Relaxed structures: H4MnPO5F

In H4MnPO5F, one Mn atom in 4 was replaced by Al, Cr or Fe. All runs used one cell of 48 atoms, in which the atoms and the lattice relaxed.

H4MnPO5F (P-1), spin-polarized, relaxed in r2SCAN+rVV10:
{"group": "P-1", "cell": {"a": 5.429, "b": 5.652, "c": 7.881, "alpha": 80.6, "beta": 75.79, "gamma": 71.12}, "sites": [["F", "2i", 0.2808, 0.1691, 0.6112], ["H", "2i", 0.22, 0.5794, 0.4683], ["H", "2i", 0.2324, 0.8418, 0.4821], ["H", "2i", 0.2831, 0.6698, 0.1848], ["H", "2i", 0.4687, 0.3936, 0.1972], ["Mn", "2i", 0.0291, 0.299, 0.1794], ["O", "2i", 0.1944, 0.6962, 0.5542], ["O", "2i", 0.2051, 0.3164, 0.8997], ["O", "2i", 0.2536, 0.8596, 0.8675], ["O", "2i", 0.2846, 0.4998, 0.2345], ["O", "2i", 0.3479, 0.9739, 0.2331], ["P", "2i", 0.3522, 0.0856, 0.7995]]}

H4MnPO5F (P-1), spin-polarized, relaxed in rVV10:
{"group": "P-1", "cell": {"a": 5.504, "b": 5.703, "c": 7.997, "alpha": 80.85, "beta": 75.68, "gamma": 71.24}, "sites": [["F", "2i", 0.2845, 0.1691, 0.6101], ["H", "2i", 0.2155, 0.5828, 0.4664], ["H", "2i", 0.2313, 0.8437, 0.4851], ["H", "2i", 0.2836, 0.6708, 0.1887], ["H", "2i", 0.4679, 0.3938, 0.2007], ["Mn", "2i", 0.0303, 0.2993, 0.1807], ["O", "2i", 0.1886, 0.6982, 0.5539], ["O", "2i", 0.1994, 0.3152, 0.9011], ["O", "2i", 0.2561, 0.8556, 0.8643], ["O", "2i", 0.2839, 0.5004, 0.2376], ["O", "2i", 0.3489, 0.9713, 0.2298], ["P", "2i", 0.3519, 0.0845, 0.8004]]}

Cr substituting for Mn in H4MnPO5F (P-1), 1 in 4, spin-polarized, relaxed in rVV10:
48
Lattice="-3.737 5.4674 0.0858 3.3768 -0.5852 -7.6468 -7.249 -5.4665 0.0215" pbc="T T T"
O -3.53 -2.139 -6.891
O -1.825 3.236 -6.802
O -4.728 -5.193 -6.597
O -3.017 0.366 -6.501
H -0.98 -2.423 -6.398
Cr -2.886 -4.36 -6.262
Mn -1.042 1.18 -6.2
H -5.669 -3.774 -6.093
H -6.169 -2.271 -6.07
P 1.71 -0.926 -6.096
H -4.039 1.624 -6.085
P -3.74 -0.899 -6.013
O -6.413 -3.188 -5.791
O 0.243 -0.581 -5.823
O -4.821 2.2 -5.818
O -5.204 -0.675 -5.629
F -2.987 -1.281 -4.626
F -1.378 4.217 -4.566
O -3.453 -4.126 -4.284
O -1.657 1.381 -4.153
H -5.576 -1.272 -3.958
H -0.14 -1.224 -4.038
H -4.459 2.818 -3.991
H -6.174 -2.697 -3.917
H -3.178 -3.415 -3.654
H -7.489 0.606 -3.617
H -1.973 0.632 -3.601
H -1.424 2.074 -3.488
O -4.143 3.504 -3.358
O -5.896 -1.962 -3.322
F -6.252 -4.735 -2.908
F -4.436 0.657 -2.929
O -2.936 -2.847 -1.85
O -2.319 0.042 -1.728
O -7.851 0.076 -1.713
O -1.163 2.626 -1.72
H -3.676 -2.248 -1.551
P -3.805 0.348 -1.473
P -9.331 0.348 -1.399
H -6.885 1.728 -1.396
H -1.915 3.21 -1.421
Mn -6.565 -1.671 -1.32
H -1.343 1.732 -1.345
Mn -4.804 3.733 -1.307
O -4.59 -0.864 -0.956
O -2.857 4.586 -0.943
O -4.041 1.664 -0.705
O -5.817 -3.841 -0.642
